Relaxed structures: TaCo8

One point defect at a time was put into TaCo8: Co vacancy (next to 10 Co and 2 Ta); Co vacancy (next to 11 Co and 1 Ta). The perfect cell has 27 atoms. Its lattice was held, and the atoms relaxed.

TaCo8 (I4/mmm), spin-polarized, relaxed in r2SCAN:
{"group": "I4/mmm", "cell": {"a": 7.607, "c": 3.544}, "sites": [["Co", "8h", 0.1748, 0.1748, 0.5], ["Co", "8i", 0, 0.3419, 0], ["Ta", "2a", 0, 0, 0]]}

A neutral Co vacancy (next to 10 Co and 2 Ta) in TaCo8 (I4/mmm), 27-atom cell, spin-polarized, relaxed in r2SCAN:
{"group": "Fmm2", "cell": {"a": 10.631, "b": 10.758, "c": 10.758}, "sites": [["Co", "4a", 0, 0, 0.6742], ["Co", "8c", 0, 0.1687, 0.1734], ["Co", "8c", 0, 0.1704, 0.8296], ["Co", "8c", 0, 0.1801, 0.504], ["Co", "8d", 0.1647, 0, 0.1764], ["Co", "8d", 0.1684, 0, 0.8267], ["Co", "16e", 0.1673, 0.1739, 0.3299], ["Co", "16e", 0.1674, 0.169, 0.6688], ["Co", "16e", 0.1693, 0.171, 0.0005], ["Ta", "4a", 0, 0, 0.9995], ["Ta", "8d", 0.1576, 0, 0.4919]]}

A neutral Co vacancy (next to 10 Co and 2 Ta) in TaCo8 (I4/mmm), 27-atom cell, spin-polarized, relaxed in PBEsol:
{"group": "Fmm2", "cell": {"a": 10.553, "b": 10.616, "c": 10.616}, "sites": [["Co", "4a", 0, 0, 0.6744], ["Co", "8c", 0, 0.1697, 0.172], ["Co", "8c", 0, 0.171, 0.8299], ["Co", "8c", 0, 0.1796, 0.5029], ["Co", "8d", 0.1629, 0, 0.1784], ["Co", "8d", 0.1682, 0, 0.8253], ["Co", "16e", 0.167, 0.1686, 0.6687], ["Co", "16e", 0.1676, 0.1733, 0.3297], ["Co", "16e", 0.1687, 0.1721, 0.0005], ["Ta", "4a", 0, 0, 0.9999], ["Ta", "8d", 0.1601, 0, 0.4939]]}

A neutral Co vacancy (next to 11 Co and 1 Ta) in TaCo8 (I4/mmm), 27-atom cell, spin-polarized, relaxed in r2SCAN:
{"group": "Imm2", "cell": {"a": 7.607, "b": 10.631, "c": 7.607}, "sites": [["Co", "2a", 0, 0, 0.3384], ["Co", "4c", 0.1599, 0.5, 0.5003], ["Co", "4c", 0.1753, 0.5, 0.8239], ["Co", "4c", 0.2004, 0.5, 0.1766], ["Co", "4d", 0, 0.3339, 0.6618], ["Co", "4d", 0, 0.3352, 0.3429], ["Co", "8e", 0.1566, 0.1657, 0.5009], ["Co", "8e", 0.1696, 0.1642, 0.1695], ["Co", "8e", 0.1767, 0.1752, 0.8298], ["Ta", "2a", 0, 0, 0.9762], ["Ta", "4d", 0, 0.3412, 0.0072]]}

A neutral Co vacancy (next to 11 Co and 1 Ta) in TaCo8 (I4/mmm), 27-atom cell, spin-polarized, relaxed in PBEsol:
{"group": "Imm2", "cell": {"a": 7.507, "b": 10.553, "c": 7.507}, "sites": [["Co", "2a", 0, 0, 0.3359], ["Co", "4c", 0.1599, 0.5, 0.5012], ["Co", "4c", 0.1766, 0.5, 0.8288], ["Co", "4c", 0.1882, 0.5, 0.1778], ["Co", "4d", 0, 0.3332, 0.3431], ["Co", "4d", 0, 0.3334, 0.6618], ["Co", "8e", 0.1567, 0.1639, 0.5014], ["Co", "8e", 0.171, 0.1632, 0.1702], ["Co", "8e", 0.1782, 0.1735, 0.8269], ["Ta", "2a", 0, 0, 0.9758], ["Ta", "4d", 0, 0.3367, 0.0048]]}
